Relaxed structures: VMn2Ga

In VMn2Ga, a fraction x of the Mn atoms was replaced by Ni. Every composition used one cell of 16 atoms with 8 of these sites, and the atoms and the lattice relaxed.

VMn2Ga (Fm-3m), spin-polarized, relaxed in r2SCAN (VASP) (doubtful):
{"group": "Fm-3m", "cell": {"a": 6.051}, "sites": [["Ga", "4b", 0, 0, 0.5], ["Mn", "8c", 0.25, 0.25, 0.25], ["V", "4a", 0, 0, 0]]}

VMn2Ga (Fm-3m), spin-polarized, relaxed in PBEsol (VASP) (doubtful):
{"group": "Fm-3m", "cell": {"a": 5.736}, "sites": [["Ga", "4b", 0, 0, 0.5], ["Mn", "8c", 0.25, 0.25, 0.25], ["V", "4a", 0, 0, 0]]}

V4Mn7NiGa4 (P-43m), spin-polarized, relaxed in PBEsol (VASP) (doubtful):
{"group": "P-43m", "cell": {"a": 5.725}, "sites": [["Ga", "4e", 0.2526, 0.2526, 0.2526], ["Mn", "1a", 0, 0, 0], ["Mn", "3c", 0, 0.5, 0.5], ["Mn", "3d", 0, 0, 0.5], ["Ni", "1b", 0.5, 0.5, 0.5], ["V", "4e", 0.2446, 0.2446, 0.7554]]}

VMnNiGa (F-43m), relaxed in r2SCAN (VASP):
{"group": "F-43m", "cell": {"a": 5.738}, "sites": [["Ga", "4b", 0, 0, 0.5], ["Mn", "4d", 0.25, 0.25, 0.75], ["Ni", "4c", 0.25, 0.25, 0.25], ["V", "4a", 0, 0, 0]]}

VMnNiGa (F-43m), relaxed in PBEsol (VASP):
{"group": "F-43m", "cell": {"a": 5.714}, "sites": [["Ga", "4b", 0, 0, 0.5], ["Mn", "4d", 0.25, 0.25, 0.75], ["Ni", "4c", 0.25, 0.25, 0.25], ["V", "4a", 0, 0, 0]]}

V2MnNi3Ga2 (Pn-3m), relaxed in PBEsol (VASP):
{"group": "Pn-3m", "origin": 2, "cell": {"a": 5.713}, "sites": [["Ga", "4c", 0, 0, 0.5], ["Mn", "2a", 0.25, 0.25, 0.25], ["Ni", "6d", 0.25, 0.25, 0.75], ["V", "4b", 0, 0, 0]]}
